Relaxed structures: WPt2

Hydrostatic pressure was applied to WPt2. The atoms and the lattice relaxed at each pressure.

WPt2 (Immm), relaxed in AM05 (VASP):
{"group": "Immm", "cell": {"a": 2.753, "b": 3.932, "c": 8.241}, "sites": [["Pt", "4i", 0, 0, 0.3366], ["W", "2a", 0, 0, 0]]}

WPt2 (Immm), relaxed in HISS (our DFT code):
{"group": "Immm", "cell": {"a": 2.756, "b": 3.936, "c": 8.226}, "sites": [["Pt", "4i", 0, 0, 0.3367], ["W", "2a", 0, 0, 0]]}

WPt2 (Immm), relaxed in rev-vdW-DF2 (CP2K):
{"group": "Immm", "cell": {"a": 2.781, "b": 3.97, "c": 8.329}, "sites": [["Pt", "4i", 0, 0, 0.3368], ["W", "2a", 0, 0, 0]]}

WPt2 (Immm), at 4 GPa, relaxed in r2SCAN (our DFT code):
{"group": "Immm", "cell": {"a": 2.759, "b": 3.943, "c": 8.263}, "sites": [["Pt", "4i", 0, 0, 0.3367], ["W", "2a", 0, 0, 0]]}

WPt2 (Immm), at 4 GPa, relaxed in PBEsol (our DFT code):
{"group": "Immm", "cell": {"a": 2.747, "b": 3.926, "c": 8.228}, "sites": [["Pt", "4i", 0, 0, 0.3366], ["W", "2a", 0, 0, 0]]}

WPt2 (Immm), at 4 GPa, relaxed in AM05 (VASP):
{"group": "Immm", "cell": {"a": 2.741, "b": 3.918, "c": 8.208}, "sites": [["Pt", "4i", 0, 0, 0.3365], ["W", "2a", 0, 0, 0]]}

WPt2 (Immm), at 4 GPa, relaxed in LAK (VASP):
{"group": "Immm", "cell": {"a": 2.779, "b": 3.967, "c": 8.337}, "sites": [["Pt", "4i", 0, 0, 0.3375], ["W", "2a", 0, 0, 0]]}

WPt2 (Immm), at 4 GPa, relaxed in HSE06 (our DFT code):
{"group": "Immm", "cell": {"a": 2.754, "b": 3.931, "c": 8.223}, "sites": [["Pt", "4i", 0, 0, 0.3367], ["W", "2a", 0, 0, 0]]}

WPt2 (Immm), at 4 GPa, relaxed in HISS (our DFT code):
{"group": "Immm", "cell": {"a": 2.745, "b": 3.922, "c": 8.195}, "sites": [["Pt", "4i", 0, 0, 0.3366], ["W", "2a", 0, 0, 0]]}

WPt2 (Immm), at 4 GPa, relaxed in rev-vdW-DF2 (CP2K):
{"group": "Immm", "cell": {"a": 2.768, "b": 3.954, "c": 8.293}, "sites": [["Pt", "4i", 0, 0, 0.3367], ["W", "2a", 0, 0, 0]]}

WPt2 (Immm), at 8 GPa, relaxed in r2SCAN (our DFT code):
{"group": "Immm", "cell": {"a": 2.747, "b": 3.929, "c": 8.23}, "sites": [["Pt", "4i", 0, 0, 0.3366], ["W", "2a", 0, 0, 0]]}

WPt2 (Immm), at 8 GPa, relaxed in PBEsol (our DFT code):
{"group": "Immm", "cell": {"a": 2.736, "b": 3.912, "c": 8.196}, "sites": [["Pt", "4i", 0, 0, 0.3365], ["W", "2a", 0, 0, 0]]}

WPt2 (Immm), at 8 GPa, relaxed in AM05 (VASP):
{"group": "Immm", "cell": {"a": 2.73, "b": 3.905, "c": 8.177}, "sites": [["Pt", "4i", 0, 0, 0.3364], ["W", "2a", 0, 0, 0]]}

WPt2 (Immm), at 8 GPa, relaxed in LAK (VASP):
{"group": "Immm", "cell": {"a": 2.766, "b": 3.952, "c": 8.298}, "sites": [["Pt", "4i", 0, 0, 0.3373], ["W", "2a", 0, 0, 0]]}

WPt2 (Immm), at 8 GPa, relaxed in HSE06 (our DFT code):
{"group": "Immm", "cell": {"a": 2.743, "b": 3.918, "c": 8.192}, "sites": [["Pt", "4i", 0, 0, 0.3366], ["W", "2a", 0, 0, 0]]}

WPt2 (Immm), at 8 GPa, relaxed in HISS (our DFT code):
{"group": "Immm", "cell": {"a": 2.734, "b": 3.909, "c": 8.165}, "sites": [["Pt", "4i", 0, 0, 0.3365], ["W", "2a", 0, 0, 0]]}

WPt2 (Immm), at 8 GPa, relaxed in rev-vdW-DF2 (CP2K):
{"group": "Immm", "cell": {"a": 2.757, "b": 3.94, "c": 8.259}, "sites": [["Pt", "4i", 0, 0, 0.3366], ["W", "2a", 0, 0, 0]]}

WPt2 (Immm), at 12 GPa, relaxed in r2SCAN (our DFT code):
{"group": "Immm", "cell": {"a": 2.736, "b": 3.917, "c": 8.199}, "sites": [["Pt", "4i", 0, 0, 0.3364], ["W", "2a", 0, 0, 0]]}

WPt2 (Immm), at 12 GPa, relaxed in PBEsol (our DFT code):
{"group": "Immm", "cell": {"a": 2.725, "b": 3.9, "c": 8.166}, "sites": [["Pt", "4i", 0, 0, 0.3364], ["W", "2a", 0, 0, 0]]}

WPt2 (Immm), at 12 GPa, relaxed in AM05 (VASP):
{"group": "Immm", "cell": {"a": 2.719, "b": 3.892, "c": 8.148}, "sites": [["Pt", "4i", 0, 0, 0.3363], ["W", "2a", 0, 0, 0]]}

WPt2 (Immm), at 12 GPa, relaxed in LAK (VASP):
{"group": "Immm", "cell": {"a": 2.754, "b": 3.938, "c": 8.263}, "sites": [["Pt", "4i", 0, 0, 0.3371], ["W", "2a", 0, 0, 0]]}

WPt2 (Immm), at 12 GPa, relaxed in HSE06 (our DFT code):
{"group": "Immm", "cell": {"a": 2.731, "b": 3.907, "c": 8.162}, "sites": [["Pt", "4i", 0, 0, 0.3365], ["W", "2a", 0, 0, 0]]}

WPt2 (Immm), at 12 GPa, relaxed in HISS (our DFT code):
{"group": "Immm", "cell": {"a": 2.723, "b": 3.899, "c": 8.136}, "sites": [["Pt", "4i", 0, 0, 0.3364], ["W", "2a", 0, 0, 0]]}

WPt2 (Immm), at 12 GPa, relaxed in rev-vdW-DF2 (CP2K):
{"group": "Immm", "cell": {"a": 2.745, "b": 3.927, "c": 8.227}, "sites": [["Pt", "4i", 0, 0, 0.3365], ["W", "2a", 0, 0, 0]]}
